Trigonal BaLaFe2O6 from first principles

BaLaFe2O6 was built from SrLaFe2O6 (R32) by replacing Sr by Ba.

PBEsol: plane-wave DFT (VASP), gave the structure
HSE06: hybrid DFT (our DFT code), at the PBEsol geometry
PBEsol+U: plane-wave DFT (our DFT code; an effective U of 4.5 eV on Fe d (orthogonalised atomic orbitals)), at the PBEsol geometry
PET-OMat-S: machine-learned potential, relaxed for itself

Computing times, on virtual CPUs of a shared Intel Xeon (Granite Rapids) server
Method | k-points | One run
PBEsol (VASP) | 8×8×8 | not given
PBEsol+U (our DFT code) | 8×8×8 | 3 min on 2 CPUs
HSE06 (our DFT code) | 4×4×4 | 6.8 min on 2 CPUs
PET-OMat-S | n/a | under 1 s on 1 CPU
One run is the wall time to compute the 10-atom cell from scratch, at fixed geometry with those k-points, plus any analysis of its bands, orbitals and charges, which differs between methods.

The density of states is a broadened average over interpolated bands, and can be 20% or more from the value at the Fermi level itself. Bulk BaLaFe2O6 was computed with parallel spins. At its relaxed geometry under PBEsol, one antiparallel start ends about 265 meV per magnetic atom higher, and no other order was tried.

data_BaLaFe2O6
_symmetry_space_group_name_H-M 'R32'
_symmetry_Int_Tables_number 155
_cell_length_a 5.461
_cell_length_b 5.461
_cell_length_c 13.361
_cell_angle_alpha 90
_cell_angle_beta 90
_cell_angle_gamma 120
loop_
_atom_site_label
_atom_site_fract_x
_atom_site_fract_y
_atom_site_fract_z
O1 0 0.492 0
O2 0 0.5242 0.5
Fe1 0 0 0.2501
Ba1 0 0 0
La1 0 0 0.5

Property | Method and value
Formation energy (eV/atom) | PBEsol gives −2.272
Spin moment per atom (μB) | PBEsol gives 0.66, HSE06 gives 0.90, PBEsol+U gives 0.90
Volume per atom (Å³) | PBEsol gives 11.50, PET-OMat-S gives 12.66
Density of states at E_F (states/eV per atom) | PBEsol gives 0.35, PBEsol+U gives 0.11

It has no band gap in PBEsol, and the states at the Fermi level are mainly Fe d and O p.

A sample of this composition has been made, with a cell that fits Pm-3m (Kharton et al., 2008).

At 0 K, PET-OMat-S finds it unstable, with imaginary vibration at the zone centre (down to 131i cm⁻¹).